Relaxed structures: WO2

The crystal structure of WO2 was changed from rutile to fluorite or anatase. The composition was held, and the atoms and the lattice relaxed within each structure's symmetry.

WO2 (P42/mnm), relaxed in PBEsol (VASP):
{"group": "P4_2/mnm", "cell": {"a": 4.966, "c": 2.678}, "sites": [["O", "4f", 0.2198, 0.7802, 0.5], ["W", "2a", 0, 0, 0]]}

WO2 (P42/mnm), relaxed in WC (GPAW):
{"group": "P4_2/mnm", "cell": {"a": 4.957, "c": 2.678}, "sites": [["O", "4f", 0.2197, 0.7803, 0.5], ["W", "2a", 0, 0, 0]]}

WO2 (P42/mnm), relaxed in rMS-RPBEl (VASP):
{"group": "P4_2/mnm", "cell": {"a": 5.005, "c": 2.686}, "sites": [["O", "4f", 0.2203, 0.7797, 0.5], ["W", "2a", 0, 0, 0]]}

WO2 (P42/mnm), relaxed in LDA (SIESTA):
{"group": "P4_2/mnm", "cell": {"a": 4.924, "c": 2.66}, "sites": [["O", "4f", 0.2195, 0.7805, 0.5], ["W", "2a", 0, 0, 0]]}

WO2 (Fm-3m), relaxed in PBEsol (VASP):
{"group": "Fm-3m", "cell": {"a": 4.895}, "sites": [["O", "8c", 0.25, 0.25, 0.25], ["W", "4a", 0, 0, 0]]}

WO2 (Fm-3m), relaxed in WC (GPAW):
{"group": "Fm-3m", "cell": {"a": 4.892}, "sites": [["O", "8c", 0.25, 0.25, 0.25], ["W", "4a", 0, 0, 0]]}

WO2 (Fm-3m), relaxed in rMS-RPBEl (VASP):
{"group": "Fm-3m", "cell": {"a": 4.933}, "sites": [["O", "8c", 0.25, 0.25, 0.25], ["W", "4a", 0, 0, 0]]}

WO2 (I41/amd), relaxed in WC (GPAW):
{"group": "I4_1/amd", "origin": 2, "cell": {"a": 3.959, "c": 8.177}, "sites": [["O", "8e", 0, 0.25, 0.1309], ["W", "4a", 0, 0.25, 0.875]]}

WO2 (I41/amd), relaxed in rMS-RPBEl (VASP):
{"group": "I4_1/amd", "origin": 2, "cell": {"a": 3.988, "c": 8.259}, "sites": [["O", "8e", 0, 0.25, 0.1305], ["W", "4a", 0, 0.25, 0.875]]}

WO2 (I41/amd), relaxed in LDA (SIESTA):
{"group": "I4_1/amd", "origin": 2, "cell": {"a": 3.933, "c": 8.068}, "sites": [["O", "8e", 0, 0.25, 0.1326], ["W", "4a", 0, 0.25, 0.875]]}
